Relaxed structures from a DFT study of Er on Zr's site in ZrO2 (P21/c)

They can include metastable forms and reference structures, such as a clean host or a free molecule. Learned potentials proposed many of the starting structures, and made any amorphous part.

A periodic cell (ErO48Zr23, charge -1), relaxed in r2SCAN:
72
Lattice="6.0144 -5.2253 -5.2696 6.0144 5.2253 -5.2696 3.4302 0 10.5104" pbc="T T T"
O 8.515 0.862 -7.082
Zr 10.271 -0.207 -6.809
Zr 7.356 -2.834 -6.366
Zr 7.338 2.397 -6.373
O 9.09 -1.724 -6.115
O 10.932 1.255 -5.373
O 6.26 -1.263 -5.154
O 11.42 -1.267 -5.159
O 6.207 3.895 -5.221
O 8.12 -3.409 -4.489
O 8.095 1.748 -4.455
Zr 9.822 -2.387 -4.187
Zr 9.849 2.831 -4.163
Zr 6.917 0.22 -3.748
Zr 12.065 0.218 -3.747
O 8.661 -0.847 -3.462
O 5.337 1.324 -2.764
O 10.491 1.347 -2.751
O 5.283 -3.84 -2.704
O 5.843 -1.337 -2.526
O 10.973 -1.336 -2.526
O 5.771 3.829 -2.503
O 2.521 0.867 -1.822
O 7.668 0.878 -1.824
O 12.816 0.866 -1.828
O 7.701 -4.332 -1.749
Zr 14.558 -0.22 -1.552
Zr 4.254 -0.229 -1.538
Zr 9.4 -0.216 -1.538
Zr 6.487 -2.846 -1.112
Zr 6.474 2.388 -1.113
O 3.064 -1.742 -0.822
O 8.219 -1.729 -0.823
O 8.214 3.478 -0.826
O 4.912 1.264 -0.13
O 10.059 1.27 -0.127
O 5.396 -1.267 0.104
O 10.546 -1.265 0.101
O 7.225 -3.462 0.838
O 7.235 1.741 0.814
O 12.385 1.751 0.804
Zr 8.972 -2.392 1.09
Zr 8.968 2.833 1.085
Er 0.894 0.19 1.522
Zr 6.052 0.216 1.52
Zr 11.208 0.223 1.509
O 2.728 -0.901 1.845
O 7.797 -0.861 1.797
O 12.941 -0.858 1.768
O 7.788 4.357 1.795
O 9.64 -3.887 2.483
O 9.624 1.35 2.498
O 4.491 1.351 2.502
O 5.028 -1.349 2.749
O 10.114 -1.344 2.726
O 10.123 3.881 2.708
O 6.813 0.877 3.437
Zr 3.388 -0.224 3.725
Zr 8.541 -0.223 3.72
Zr 5.616 2.394 4.141
Zr 5.631 -2.832 4.151
O 7.356 -1.734 4.431
O 7.322 3.495 4.42
O 9.162 -3.924 5.077
O 4.056 1.274 5.142
O 9.196 1.253 5.126
O 4.531 -1.269 5.364
O 6.378 1.734 6.06
Zr 8.102 2.829 6.337
Zr 8.127 -2.405 6.353
Zr 5.196 0.215 6.772
O 6.931 -0.881 7.058

A periodic cell (ErO48Zr23, charge +1), relaxed in r2SCAN:
72
Lattice="6.0144 -5.2253 -5.2696 6.0144 5.2253 -5.2696 3.4302 0 10.5104" pbc="T T T"
O 8.484 0.808 -7.066
Zr 10.201 -0.258 -6.759
Zr 7.329 2.383 -6.391
O 9.003 -1.863 -5.941
O 10.911 1.266 -5.383
O 6.299 -1.302 -5.17
O 6.169 3.845 -5.248
O 11.394 -1.263 -5.149
O 8.068 1.772 -4.468
Zr 9.817 2.815 -4.181
Zr 9.908 -2.354 -4.074
Zr 6.923 0.222 -3.761
Zr 12.087 0.236 -3.779
O 8.032 -3.36 -3.488
O 8.714 -0.776 -3.487
O 5.324 1.318 -2.751
O 10.537 1.36 -2.767
O 5.292 -3.89 -2.666
O 5.812 -1.308 -2.55
O 10.992 -1.33 -2.525
O 5.741 3.829 -2.487
O 7.96 -3.981 -2.116
O 7.69 0.943 -1.867
O 12.908 0.956 -1.933
O 2.458 0.867 -1.753
Zr 9.392 -0.181 -1.551
Zr 14.559 -0.242 -1.58
Zr 4.208 -0.201 -1.538
Zr 6.397 -2.765 -1.142
Zr 6.468 2.381 -1.117
O 3.056 -1.76 -0.84
O 8.145 -1.636 -0.83
O 8.161 3.613 -0.827
O 10.092 1.286 -0.151
O 4.886 1.279 -0.103
O 5.387 -1.28 0.08
O 10.518 -1.275 0.078
O 7.325 -3.642 0.565
O 7.276 1.701 0.75
O 12.462 1.668 0.767
Zr 8.946 -2.399 0.998
Zr 8.971 2.839 1.061
Er 0.799 0.044 1.504
Zr 6.084 0.214 1.492
Zr 11.211 0.213 1.487
O 7.741 -0.962 1.82
O 2.726 -0.876 1.831
O 7.75 4.286 1.836
O 12.88 -0.954 1.867
O 9.619 -3.882 2.421
O 4.56 1.344 2.504
O 9.635 1.341 2.465
O 5.033 -1.343 2.748
O 10.082 -1.343 2.669
O 10.11 3.88 2.693
O 6.859 0.908 3.398
Zr 3.501 -0.266 3.691
Zr 8.528 -0.22 3.709
Zr 10.686 -2.768 3.996
Zr 5.672 -2.849 4.143
Zr 5.638 2.39 4.146
O 7.371 -1.72 4.477
O 7.272 3.565 4.477
O 9.321 -3.931 5.084
O 4.071 1.247 5.098
O 9.185 1.227 5.125
O 4.551 -1.292 5.349
O 6.373 1.697 6.055
Zr 8.071 2.789 6.344
Zr 8.146 -2.405 6.364
Zr 5.183 0.19 6.763
O 6.908 -0.901 7.074

A periodic cell (ErO48Zr23, charge +3), relaxed in r2SCAN:
72
Lattice="6.0144 -5.2253 -5.2696 6.0144 5.2253 -5.2696 3.4302 0 10.5104" pbc="T T T"
O 8.544 0.921 -7.061
Zr 10.249 -0.225 -6.802
Zr 7.307 -2.787 -6.377
Zr 7.335 2.434 -6.356
O 9.058 -1.707 -6.088
O 10.876 1.297 -5.334
O 6.151 3.896 -5.269
O 6.233 -1.252 -5.156
O 11.411 -1.269 -5.188
O 8.067 -3.424 -4.47
O 8.068 1.859 -4.344
Zr 9.819 -2.419 -4.177
Zr 9.899 2.696 -4.192
Er 6.62 -4.982 -3.907
Zr 12.071 0.161 -3.776
Zr 6.9 0.225 -3.738
O 8.653 -0.845 -3.496
O 5.343 1.348 -2.737
O 10.501 1.274 -2.744
O 5.33 -3.776 -2.633
O 10.969 -1.361 -2.552
O 5.83 -1.263 -2.533
O 5.772 3.86 -2.521
O 12.875 0.92 -1.947
O 2.538 0.942 -1.805
O 7.678 0.867 -1.794
Zr 14.555 -0.224 -1.609
Zr 4.25 -0.168 -1.509
Zr 9.411 -0.227 -1.549
Zr 6.401 -2.704 -1.095
Zr 6.498 2.426 -1.127
O 8.236 -1.847 -0.938
O 8.304 3.491 -0.834
O 3.004 -1.597 -0.628
O 10.092 1.247 -0.123
O 4.931 1.279 -0.102
O 5.427 -1.296 0.072
O 10.506 -1.292 0.096
O 7.294 -3.635 0.607
O 7.277 1.724 0.789
O 12.44 1.675 0.771
Zr 8.965 -2.434 1.066
Zr 9.018 2.789 1.095
Zr 6.089 0.244 1.508
Zr 11.191 0.198 1.518
O 7.755 -0.942 1.779
O 12.932 -0.874 1.798
O 7.774 4.28 1.784
O 2.483 -0.427 2.171
O 9.639 -3.884 2.473
O 4.515 1.313 2.533
O 9.633 1.335 2.51
O 4.936 -1.421 2.67
O 10.103 -1.33 2.715
O 10.131 3.883 2.712
O 1.92 0.5 3.171
O 6.827 0.887 3.415
Zr 8.557 -0.208 3.718
Zr 3.707 -0.276 3.895
Zr 5.627 2.425 4.139
Zr 5.672 -2.904 4.154
O 7.275 3.552 4.434
O 7.301 -1.671 4.46
O 9.076 -3.866 5.013
O 9.231 1.267 5.133
O 4.109 1.257 5.187
O 4.65 -1.328 5.423
O 6.419 1.699 6.052
Zr 8.089 -2.347 6.349
Zr 8.104 2.803 6.346
Zr 5.216 0.226 6.831
O 6.884 -0.926 7.166

A periodic cell (ErO48Zr23, charge +2, atomic moments summing to 0.9 μB), relaxed in r2SCAN:
72
Lattice="6.0144 -5.2253 -5.2696 6.0144 5.2253 -5.2696 3.4302 0 10.5104" pbc="T T T"
O 8.486 0.816 -7.062
Zr 10.199 -0.254 -6.768
Zr 7.32 2.383 -6.393
O 9.008 -1.854 -5.929
O 10.89 1.266 -5.367
O 6.298 -1.301 -5.169
O 11.41 -1.256 -5.162
O 6.17 3.845 -5.242
O 8.077 1.739 -4.448
Zr 9.809 2.815 -4.166
Zr 9.97 -2.371 -4.105
Zr 6.879 0.217 -3.759
Zr 12.099 0.237 -3.777
O 8.046 -3.32 -3.466
O 8.674 -0.843 -3.464
O 10.524 1.343 -2.762
O 5.304 -3.891 -2.659
O 5.321 1.318 -2.747
O 5.802 -1.313 -2.55
O 10.99 -1.329 -2.539
O 5.747 3.834 -2.499
O 7.987 -3.906 -2.132
O 7.699 0.927 -1.868
O 12.913 0.963 -1.942
O 2.462 0.871 -1.743
Zr 14.561 -0.238 -1.578
Zr 4.196 -0.202 -1.536
Zr 9.414 -0.174 -1.54
Zr 6.349 -2.762 -1.12
Zr 6.479 2.386 -1.129
O 3.041 -1.755 -0.814
O 8.127 -1.636 -0.839
O 8.161 3.627 -0.846
O 4.891 1.279 -0.107
O 10.094 1.288 -0.147
O 5.378 -1.281 0.082
O 10.507 -1.281 0.072
O 7.327 -3.65 0.547
O 7.278 1.703 0.737
O 12.467 1.656 0.762
Zr 8.954 -2.423 1.006
Zr 8.974 2.835 1.063
Er 0.788 0.046 1.494
Zr 6.097 0.211 1.488
Zr 11.208 0.211 1.489
O 7.742 -0.972 1.801
O 2.723 -0.838 1.825
O 7.753 4.282 1.834
O 12.871 -0.961 1.875
O 9.622 -3.887 2.425
O 4.57 1.338 2.498
O 9.633 1.338 2.467
O 5.03 -1.352 2.741
O 10.081 -1.344 2.669
O 10.111 3.879 2.694
O 6.865 0.91 3.386
Zr 3.528 -0.262 3.695
Zr 8.527 -0.216 3.706
Zr 10.688 -2.764 3.998
Zr 5.679 -2.849 4.146
Zr 5.648 2.394 4.145
O 7.37 -1.713 4.475
O 7.267 3.575 4.482
O 9.328 -3.927 5.091
O 9.183 1.227 5.126
O 4.07 1.251 5.092
O 4.55 -1.289 5.345
O 6.374 1.691 6.049
Zr 8.064 2.791 6.344
Zr 8.135 -2.409 6.36
Zr 5.185 0.186 6.766
O 6.898 -0.911 7.085

A periodic cell (ErO96Zr47, charge -1), relaxed in r2SCAN:
144
Lattice="-4.2916 10.4506 -5.2504 -4.2916 -10.4506 -5.2504 -6.8758 0 10.5295" pbc="T T T"
Er -7.688 0.19 -8.98
O -8.831 -1.398 -7.735
O -6.929 -4.358 -7.06
O -6.901 0.886 -6.979
Zr -10.345 -0.216 -6.767
Zr -8.119 -2.84 -6.35
Zr -8.111 2.377 -6.348
O -6.382 -1.754 -6.062
O -6.378 3.495 -6.058
O -4.574 -9.149 -5.414
O -4.531 -3.954 -5.368
O -4.517 1.273 -5.357
O -4.536 6.472 -5.366
O -9.691 1.257 -5.331
O -9.202 -1.271 -5.116
O -7.362 -3.487 -4.421
O -7.374 1.76 -4.394
O -7.371 6.962 -4.431
Zr -5.634 8.048 -4.154
Zr -5.612 -7.636 -4.143
Zr -10.775 -2.395 -4.136
Zr -5.628 -2.395 -4.15
Zr -5.626 2.828 -4.147
Zr -8.536 -5.012 -3.717
Zr -3.385 -5.004 -3.729
Zr -8.546 0.22 -3.71
Zr -3.387 0.219 -3.727
Zr -8.542 5.439 -3.722
Zr -3.385 5.438 -3.733
O -6.805 -6.1 -3.438
O -11.955 -0.872 -3.428
O -6.811 -0.87 -3.437
O -6.808 4.356 -3.437
O -5.03 -9.072 -2.682
O -10.113 -3.885 -2.728
O -4.967 -3.882 -2.74
O -10.12 1.345 -2.716
O -4.97 1.339 -2.736
O -4.964 6.54 -2.746
O -4.464 -6.558 -2.513
O -9.634 -1.349 -2.493
O -4.488 -1.345 -2.512
O -9.626 3.877 -2.501
O -4.481 3.872 -2.509
O -7.788 -4.364 -1.795
O -2.637 -4.352 -1.806
O -12.939 0.862 -1.789
O -7.794 0.861 -1.784
O -2.647 0.867 -1.808
O -7.789 6.089 -1.796
Zr -6.05 -5.454 -1.522
Zr -11.209 -0.225 -1.501
Zr -6.057 -0.221 -1.517
Zr -6.052 5.001 -1.521
Zr -8.97 -2.838 -1.089
Zr -3.828 -2.834 -1.103
Zr -8.973 2.391 -1.084
Zr -3.816 2.392 -1.097
Zr -8.967 7.617 -1.087
O -7.236 -6.975 -0.81
O -12.392 -1.743 -0.795
O -7.237 -1.75 -0.812
O -2.127 -1.732 -0.823
O -7.236 3.477 -0.811
O -2.097 3.493 -0.818
O -7.243 8.703 -0.802
O -10.533 -3.972 -0.104
O -5.402 -3.963 -0.109
O -10.539 1.262 -0.096
O -5.397 1.265 -0.109
O -10.542 6.496 -0.096
O -5.397 6.488 -0.108
O -10.058 -6.499 0.132
O -4.915 -6.493 0.123
O -10.054 -1.273 0.132
O -4.919 -1.269 0.12
O -10.048 3.965 0.126
O -4.913 3.957 0.122
O -8.217 -8.706 0.834
O -13.375 -3.488 0.843
O -8.218 -3.482 0.834
O -8.217 1.742 0.836
O -3.079 1.749 0.827
O -13.352 1.82 0.808
O -8.217 6.965 0.836
Zr -6.481 -7.621 1.114
Zr -11.625 -2.397 1.134
Zr -6.485 -2.395 1.111
Zr -11.647 2.833 1.11
Zr -6.485 2.829 1.111
Zr -9.399 -5.01 1.542
Zr -9.401 0.215 1.547
Zr -4.249 0.217 1.53
Zr -9.403 5.444 1.547
O -7.658 -6.087 1.81
O -7.657 -0.867 1.817
O -2.523 -0.866 1.803
O -12.807 4.383 1.825
O -7.665 4.354 1.819
O -12.73 -0.898 1.864
O -10.971 -3.887 2.538
O -5.818 -3.878 2.519
O -10.96 1.347 2.537
O -5.827 1.345 2.52
O -10.974 6.576 2.534
O -5.339 -1.351 2.75
O -10.486 9.108 2.744
O -10.494 -6.565 2.759
O -10.431 -1.353 2.776
O -10.489 3.887 2.769
O -5.34 3.877 2.751
O -8.639 -4.351 3.458
O -8.638 0.873 3.465
O -3.518 0.853 3.462
O -8.646 6.09 3.466
Zr -6.904 -5.439 3.738
Zr -6.91 -0.221 3.739
Zr -6.915 5.002 3.743
Zr -12.071 -5.448 3.756
Zr -12.069 -0.225 3.752
Zr -12.07 5.003 3.754
Zr -9.825 -8.056 4.181
Zr -9.824 -2.833 4.174
Zr -9.83 2.393 4.173
Zr -4.678 2.388 4.16
Zr -9.841 7.623 4.176
O -8.079 -6.95 4.422
O -8.085 -1.744 4.452
O -8.092 3.479 4.451
O -6.25 1.265 5.148
O -10.979 9.121 5.331
O -10.928 -6.481 5.389
O -10.924 -1.273 5.396
O -5.763 -1.267 5.376
O -10.92 3.947 5.393
O -9.077 -3.475 6.096
O -9.072 1.739 6.095
Zr -7.34 -2.389 6.372
Zr -7.341 2.827 6.374
Zr -5.106 0.219 6.789
O -8.529 -0.87 7.075
O -8.527 4.348 7.082
O -6.676 1.338 7.767
Zr -7.777 -0.22 9.004

A periodic cell (ErO96Zr47, charge +1), relaxed in r2SCAN:
144
Lattice="-4.2916 10.4506 -5.2504 -4.2916 -10.4506 -5.2504 -6.8758 0 10.5295" pbc="T T T"
Er -7.759 0.047 -8.999
O -9.267 1.362 -7.896
O -8.83 -1.395 -7.726
O -6.632 1.227 -7.333
O -6.921 -4.326 -7.065
Zr -10.374 -0.218 -6.746
Zr -8.128 -2.836 -6.339
Zr -8.179 2.47 -6.344
O -6.431 -1.61 -6.06
O -6.431 3.57 -6.034
O -4.534 -3.956 -5.369
O -4.504 1.244 -5.375
O -4.541 6.465 -5.358
O -9.696 1.28 -5.321
O -9.214 -1.265 -5.113
O -7.272 1.596 -4.617
O -7.341 -3.489 -4.45
O -7.378 6.927 -4.437
Zr -5.627 2.821 -4.177
Zr -5.673 8.016 -4.152
Zr -5.593 -7.63 -4.13
Zr -10.782 -2.383 -4.122
Zr -5.63 -2.378 -4.15
Zr -8.536 -5.006 -3.727
Zr -3.373 -4.992 -3.725
Zr -8.54 0.213 -3.72
Zr -3.384 0.216 -3.724
Zr -8.558 5.428 -3.694
Zr -3.396 5.434 -3.735
O -6.809 -6.115 -3.437
O -11.963 -0.851 -3.402
O -6.831 -0.905 -3.404
O -6.854 4.275 -3.406
O -10.109 -3.878 -2.733
O -4.974 -3.863 -2.741
O -10.119 1.338 -2.703
O -4.953 1.342 -2.747
O -4.976 6.539 -2.74
O -4.487 -6.52 -2.511
O -9.637 -1.334 -2.489
O -4.487 -1.331 -2.519
O -9.659 3.868 -2.474
O -4.477 3.876 -2.515
O -7.79 -4.342 -1.81
O -2.637 -4.327 -1.818
O -7.757 0.92 -1.844
O -2.608 0.893 -1.827
O -7.781 6.093 -1.803
O -12.989 0.868 -1.688
Zr -6.079 -5.429 -1.522
Zr -11.222 -0.21 -1.481
Zr -6.053 -0.217 -1.517
Zr -6.051 4.987 -1.518
Zr -8.97 -2.817 -1.091
Zr -3.846 -2.83 -1.107
Zr -8.965 2.389 -1.077
Zr -3.801 2.398 -1.104
Zr -8.976 7.6 -1.086
O -7.248 -6.952 -0.779
O -12.398 -1.748 -0.794
O -7.245 -1.728 -0.791
O -2.154 -1.716 -0.811
O -7.245 3.49 -0.786
O -2.062 3.489 -0.804
O -7.256 8.708 -0.786
O -12.447 3.371 -0.641
O -10.532 -3.957 -0.107
O -5.411 -3.971 -0.098
O -10.564 1.281 -0.061
O -5.368 1.275 -0.112
O -10.549 6.476 -0.087
O -5.394 6.493 -0.105
O -10.055 -6.486 0.127
O -4.913 -6.51 0.13
O -10.058 -1.265 0.132
O -4.917 -1.272 0.123
O -4.899 3.955 0.118
O -10.056 3.957 0.154
O -13.384 -3.477 0.843
O -8.209 -3.495 0.842
O -8.199 1.726 0.822
O -3.018 1.713 0.809
O -8.218 6.976 0.842
O -8.229 -8.711 0.859
Zr -6.502 -7.635 1.134
Zr -11.629 -2.41 1.113
Zr -6.472 -2.407 1.123
Zr -6.471 2.833 1.113
Zr -11.546 2.865 1.23
Zr -9.393 -4.998 1.529
Zr -9.356 0.205 1.537
Zr -4.241 0.216 1.527
Zr -9.379 5.461 1.554
O -7.638 -0.878 1.824
O -2.518 -0.878 1.827
O -12.752 4.444 1.817
O -7.658 4.353 1.821
O -7.711 -6.153 1.897
O -12.708 -0.876 1.857
O -13.433 1.877 1.851
O -10.961 -3.887 2.53
O -5.85 -3.917 2.546
O -5.813 1.341 2.515
O -10.958 6.584 2.543
O -10.885 1.34 2.552
O -10.518 -6.558 2.726
O -5.328 3.881 2.747
O -10.489 9.114 2.748
O -10.418 -1.361 2.779
O -5.322 -1.367 2.752
O -10.472 3.882 2.777
O -8.665 -4.416 3.498
O -8.611 0.856 3.472
O -3.505 0.873 3.461
O -8.637 6.087 3.468
Zr -11.942 -0.273 3.731
Zr -6.888 -0.226 3.746
Zr -6.899 5.015 3.733
Zr -6.944 -5.491 3.793
Zr -12.093 -5.421 3.755
Zr -12.082 5.027 3.761
Zr -9.912 -7.989 4.056
Zr -9.798 -2.854 4.184
Zr -9.799 2.377 4.186
Zr -4.681 2.397 4.163
Zr -9.838 7.612 4.169
O -8.067 -1.767 4.445
O -8.084 3.483 4.442
O -11.281 -9.15 5.137
O -6.243 1.268 5.147
O -11.014 9.075 5.307
O -10.887 -6.503 5.39
O -10.908 -1.292 5.385
O -5.757 -1.27 5.386
O -10.933 3.93 5.39
O -9.078 -3.465 6.098
O -9.067 1.731 6.085
Zr -7.358 2.84 6.342
Zr -7.332 -2.396 6.374
Zr -5.116 0.205 6.799
O -8.529 -0.881 7.089
O -8.538 4.358 7.081
O -6.694 1.354 7.743
Zr -7.783 -0.24 8.992

A periodic cell (ErO48Zr23, charge +1), relaxed in HSE06:
72
Lattice="6.0144 -5.2253 -5.2696 6.0144 5.2253 -5.2696 3.4302 0 10.5104" pbc="T T T"
O 8.494 0.819 -7.079
Zr 10.195 -0.258 -6.764
Zr 7.33 2.383 -6.39
O 8.993 -1.858 -5.922
O 10.918 1.263 -5.386
O 6.15 3.832 -5.255
O 6.287 -1.307 -5.159
O 11.379 -1.259 -5.139
O 8.072 1.762 -4.485
Zr 9.816 2.807 -4.189
Zr 9.908 -2.346 -4.073
Zr 6.927 0.224 -3.761
Zr 12.089 0.24 -3.779
O 8.71 -0.773 -3.473
O 8.046 -3.356 -3.441
O 5.333 1.315 -2.764
O 10.548 1.359 -2.771
O 5.293 -3.881 -2.664
O 5.801 -1.309 -2.546
O 10.973 -1.335 -2.523
O 5.725 3.823 -2.477
O 7.965 -3.979 -2.128
O 7.694 0.957 -1.881
O 12.913 0.962 -1.946
O 2.47 0.881 -1.766
Zr 9.384 -0.18 -1.555
Zr 14.548 -0.248 -1.586
Zr 4.204 -0.202 -1.543
Zr 6.397 -2.762 -1.139
Zr 6.472 2.38 -1.116
O 3.04 -1.738 -0.821
O 8.139 -1.627 -0.82
O 8.155 3.629 -0.814
O 10.103 1.287 -0.16
O 4.901 1.275 -0.113
O 5.381 -1.288 0.082
O 10.504 -1.275 0.085
O 7.319 -3.637 0.565
O 7.283 1.694 0.734
O 12.471 1.652 0.752
Zr 8.94 -2.398 0.993
Zr 8.967 2.84 1.056
Er 0.813 0.042 1.502
Zr 6.094 0.214 1.494
Zr 11.216 0.215 1.488
O 7.741 -0.965 1.826
O 2.745 -0.899 1.848
O 12.87 -0.967 1.88
O 7.742 4.275 1.85
O 9.634 -3.88 2.41
O 4.58 1.342 2.494
O 9.65 1.345 2.457
O 10.074 -1.339 2.679
O 10.098 3.885 2.692
O 5.04 -1.342 2.763
O 6.872 0.92 3.382
Zr 3.511 -0.277 3.692
Zr 8.52 -0.22 3.708
Zr 10.686 -2.763 3.989
Zr 5.682 -2.852 4.145
Zr 5.639 2.389 4.143
O 7.365 -1.707 4.493
O 7.253 3.576 4.491
O 9.333 -3.93 5.069
O 4.082 1.247 5.087
O 9.197 1.22 5.114
O 4.54 -1.292 5.354
O 6.383 1.681 6.037
Zr 8.059 2.785 6.341
Zr 8.138 -2.401 6.363
Zr 5.184 0.19 6.767
O 6.895 -0.914 7.09

A periodic cell (ErO48Zr23, charge -1), relaxed in HSE06:
72
Lattice="6.0144 -5.2253 -5.2696 6.0144 5.2253 -5.2696 3.4302 0 10.5104" pbc="T T T"
O 8.52 0.868 -7.095
Zr 10.267 -0.207 -6.812
Zr 7.361 -2.83 -6.367
Zr 7.341 2.393 -6.373
O 9.086 -1.711 -6.106
O 10.944 1.254 -5.377
O 11.412 -1.265 -5.152
O 6.185 3.876 -5.232
O 6.249 -1.262 -5.148
O 8.138 -3.396 -4.51
O 8.101 1.739 -4.468
Zr 9.824 -2.38 -4.192
Zr 9.848 2.828 -4.166
Zr 6.92 0.221 -3.745
Zr 12.07 0.219 -3.745
O 8.656 -0.853 -3.451
O 5.347 1.319 -2.77
O 10.503 1.346 -2.756
O 5.277 -3.827 -2.696
O 5.833 -1.334 -2.517
O 10.964 -1.335 -2.517
O 5.749 3.816 -2.49
O 2.528 0.875 -1.834
O 7.676 0.886 -1.835
O 12.821 0.874 -1.841
O 7.715 -4.321 -1.741
Zr 14.552 -0.222 -1.557
Zr 4.249 -0.23 -1.54
Zr 9.396 -0.217 -1.541
Zr 6.493 -2.846 -1.106
Zr 6.477 2.386 -1.11
O 3.057 -1.735 -0.809
O 8.213 -1.719 -0.81
O 8.208 3.483 -0.813
O 4.923 1.263 -0.135
O 10.071 1.27 -0.135
O 5.386 -1.267 0.112
O 10.536 -1.264 0.107
O 7.232 -3.468 0.831
O 7.242 1.732 0.801
O 12.39 1.743 0.792
Zr 8.969 -2.391 1.087
Zr 8.964 2.833 1.081
Er 0.894 0.188 1.516
Zr 6.057 0.216 1.525
Zr 11.212 0.224 1.512
O 7.791 -0.87 1.808
O 12.932 -0.867 1.778
O 7.78 4.347 1.806
O 2.742 -0.921 1.866
O 9.65 -3.887 2.473
O 9.635 1.349 2.489
O 4.5 1.35 2.496
O 10.102 -1.342 2.731
O 10.112 3.881 2.712
O 5.024 -1.349 2.759
O 6.82 0.886 3.425
Zr 3.388 -0.227 3.728
Zr 8.536 -0.224 3.716
Zr 5.618 2.392 4.143
Zr 5.639 -2.832 4.153
O 7.349 -1.723 4.445
O 7.31 3.502 4.43
O 9.163 -3.913 5.055
O 9.206 1.249 5.118
O 4.068 1.274 5.136
O 4.521 -1.27 5.372
O 6.383 1.725 6.048
Zr 8.096 2.825 6.335
Zr 8.122 -2.403 6.351
Zr 5.199 0.216 6.775
O 6.923 -0.888 7.072

A periodic cell (ErO48Zr23, net moment 1 μB), relaxed in HSE06:
72
Lattice="6.0144 -5.2253 -5.2696 6.0144 5.2253 -5.2696 3.4302 0 10.5104" pbc="T T T"
O 8.505 0.86 -7.098
Zr 10.24 -0.203 -6.808
Zr 7.336 2.389 -6.369
O 9.087 -1.719 -6.075
O 10.945 1.261 -5.379
O 6.277 -1.301 -5.152
O 11.449 -1.244 -5.155
O 6.172 3.851 -5.222
O 8.185 -3.437 -4.478
O 8.105 1.717 -4.462
Zr 9.973 -2.323 -4.176
Zr 9.841 2.826 -4.172
Zr 6.915 0.204 -3.75
Zr 12.102 0.26 -3.741
O 8.63 -0.966 -3.451
O 5.351 1.301 -2.766
O 10.504 1.343 -2.761
O 5.266 -3.836 -2.703
O 5.824 -1.34 -2.525
O 10.992 -1.315 -2.531
O 5.731 3.801 -2.486
O 7.692 0.874 -1.86
O 7.711 -4.302 -1.773
O 12.84 0.897 -1.842
O 2.505 0.88 -1.745
Zr 4.245 -0.234 -1.528
Zr 9.405 -0.221 -1.541
Zr 14.553 -0.227 -1.55
Zr 6.484 -2.838 -1.115
Zr 6.501 2.366 -1.126
O 3.056 -1.752 -0.814
O 8.208 -1.704 -0.81
O 8.213 3.486 -0.838
O 4.911 1.282 -0.125
O 10.071 1.272 -0.141
O 5.381 -1.258 0.104
O 10.537 -1.259 0.092
O 7.24 -3.455 0.813
O 7.237 1.734 0.79
O 12.391 1.747 0.788
Zr 8.967 -2.381 1.064
Zr 8.961 2.835 1.077
Er 0.836 0.113 1.549
Zr 6.059 0.207 1.527
Zr 11.212 0.233 1.5
O 2.746 -0.876 1.822
O 7.787 -0.868 1.81
O 12.93 -0.868 1.78
O 7.791 4.356 1.808
O 9.656 -3.869 2.469
O 4.517 1.376 2.498
O 9.631 1.357 2.488
O 10.102 -1.331 2.712
O 10.111 3.888 2.721
O 5.013 -1.342 2.758
O 6.82 0.888 3.428
Zr 3.384 -0.211 3.715
Zr 8.523 -0.216 3.713
Zr 5.634 -2.823 4.15
Zr 10.754 -2.785 4.076
Zr 5.622 2.391 4.156
O 7.304 3.504 4.44
O 7.353 -1.716 4.454
O 9.212 -3.921 5.069
O 9.203 1.224 5.129
O 4.062 1.272 5.131
O 4.516 -1.262 5.375
O 6.362 1.72 6.072
Zr 8.074 2.801 6.343
Zr 8.108 -2.4 6.354
Zr 5.181 0.199 6.783
O 6.913 -0.876 7.088

A periodic cell (ErO48Zr23, charge +3), relaxed in HSE06:
72
Lattice="6.0144 -5.2253 -5.2696 6.0144 5.2253 -5.2696 3.4302 0 10.5104" pbc="T T T"
O 8.551 0.942 -7.085
Zr 10.218 -0.237 -6.804
Zr 7.309 -2.778 -6.379
Zr 7.341 2.43 -6.352
O 9.045 -1.696 -6.038
O 10.883 1.293 -5.344
O 6.123 3.872 -5.277
O 11.41 -1.27 -5.183
O 6.222 -1.268 -5.137
O 8.095 -3.462 -4.432
O 8.084 1.833 -4.362
Zr 9.848 -2.396 -4.17
Zr 9.909 2.661 -4.207
Er 6.564 -4.989 -3.927
Zr 12.101 0.169 -3.788
Zr 6.898 0.227 -3.732
O 8.633 -0.884 -3.467
O 10.525 1.258 -2.757
O 5.348 1.345 -2.741
O 5.329 -3.758 -2.629
O 10.965 -1.363 -2.55
O 5.808 -1.249 -2.521
O 5.76 3.852 -2.512
O 12.902 0.938 -1.991
O 7.698 0.897 -1.824
O 2.534 0.954 -1.799
Zr 9.411 -0.233 -1.555
Zr 14.546 -0.24 -1.626
Zr 4.224 -0.175 -1.494
Zr 6.384 -2.677 -1.087
Zr 6.488 2.405 -1.135
O 8.217 -1.825 -0.926
O 8.292 3.548 -0.868
O 2.982 -1.571 -0.573
O 4.937 1.28 -0.103
O 10.104 1.257 -0.143
O 5.417 -1.298 0.083
O 10.487 -1.289 0.103
O 7.309 -3.651 0.559
O 7.291 1.713 0.746
O 12.453 1.653 0.737
Zr 8.957 -2.432 1.059
Zr 9.016 2.778 1.089
Zr 11.204 0.204 1.516
Zr 6.114 0.252 1.511
O 7.744 -0.966 1.798
O 12.922 -0.893 1.83
O 7.779 4.264 1.778
O 2.457 -0.308 2.23
O 9.654 -3.88 2.455
O 4.53 1.306 2.534
O 9.644 1.333 2.49
O 4.909 -1.43 2.675
O 10.092 -1.329 2.733
O 10.119 3.878 2.715
O 1.945 0.492 3.16
O 6.84 0.898 3.383
Zr 8.543 -0.218 3.718
Zr 3.762 -0.276 3.921
Zr 5.702 -2.925 4.149
Zr 5.653 2.427 4.143
O 7.287 -1.65 4.491
O 7.256 3.573 4.453
O 9.091 -3.862 4.985
O 9.248 1.25 5.125
O 4.135 1.258 5.181
O 4.64 -1.326 5.43
O 6.435 1.673 6.03
Zr 8.079 2.796 6.339
Zr 8.06 -2.331 6.351
Zr 5.225 0.236 6.849
O 6.86 -0.946 7.211
